Computed properties of B3N2P (C222)

The starting structure is that of BN (F-43m), with 1/3 of the N replaced by P in one ordered arrangement.

Method
Our DFT code relaxed the cell in r2SCAN, with our DFT code's soft PAW datasets, plane waves to 500 eV, Gaussian smearing of 0.02 eV. That geometry also served for G0W0@r2SCAN (VASP).

Computing times, on virtual CPUs of a shared AMD EPYC server
Method | k-points | One run
r2SCAN (our DFT code) | 6×6×6 | 41 s on 1 CPU
r2SCAN (VASP) | 6×6×6 | not given
revTPSS (VASP) | 6×6×6 | not given
HLE17 (VASP) | 6×6×6 | not given
HSE06 (VASP) | 4×4×3 | not given
HSEsol (our DFT code) | 4×4×3 | 41 s on 1 CPU
G0W0@r2SCAN (VASP) | 4×4×4 | not given
evGW@r2SCAN (VASP) | 3×3×3 | not given
One run is the wall time to compute the 12-atom cell from scratch, at fixed geometry with those k-points, plus any analysis of its bands, orbitals and charges, which differs between methods.

The G0W0@r2SCAN gap is rough, as its basis and k-mesh aren't fully converged. The formation energy's elemental references include orthorhombic P. For the thermal conductivity, force constants were fitted to randomly displaced supercells, with k-meshes of their own, for the phonons' Boltzmann equation with three-phonon, four-phonon and isotope scattering. The crystal is perfect, ordered and at its 0 K volume, and conduction and scattering by electrons are left out. With r2SCAN or PBEsol, half of about 90 measured crystals came within a fifth and nine in ten within a factor of 2, not counting the softest and most anharmonic, for which no value is given. A random alloy can conduct several times less than an ordered one, and tens of times less if its masses differ widely. A learned potential lacks long-range dipole forces, and is typically 10 to 25% from DFT.

Structure
data_B3N2P
_symmetry_space_group_name_H-M 'C222'
_symmetry_Int_Tables_number 21
_cell_length_a 3.964
_cell_length_b 11.838
_cell_length_c 3.962
_cell_angle_alpha 90
_cell_angle_beta 90
_cell_angle_gamma 90
loop_
_atom_site_label
_atom_site_fract_x
_atom_site_fract_y
_atom_site_fract_z
B1 0.2248 0.5752 0.2388
B2 0.25 0.25 0.1931
N1 0 0 0
N2 0 0.3415 0
N3 0 0.5 0.5
P1 0 0.1659 0.5

Properties
Method | Band gap (eV) | Formation energy (eV/atom) | Volume per atom (Å³) | Mean lattice thermal conductivity at 300 K (W/(m K))
r2SCAN | 1.67 | −0.513 | 7.75 | 78.1
G0W0@r2SCAN | 2.56 | n/a | n/a | n/a

In r2SCAN the gap is direct; the valence edge is mainly P p, N p and B p; the conduction edge is mainly B p and N s. evGW@r2SCAN tends to overestimate gaps. The self-consistent evGW@r2SCAN in the program VASP gives a band gap of 2.82 eV. The tight-binding model GFN1-xTB disagrees on the band gap, giving 3.55 eV. The machine-learned potential PET-MAD-S 1.6 disagrees on the mean lattice thermal conductivity at 300 K, giving 58.0 W/(m K). The cohesive energies that follow leave out zero-point motion and spin-orbit coupling. Auxiliary-field quantum Monte Carlo (AFQMC, in our DFT code with VASP) gives a cohesive energy of 5.77 ± 0.06 eV/atom at the r2SCAN geometry, while PBEsol gives 6.35, r2SCAN gives 5.75, Hartree-Fock gives 3.65 and the RPA on Hartree-Fock's orbitals gives 5.38.

Stability
At 0 K, r2SCAN finds no imaginary vibration at the zone centre.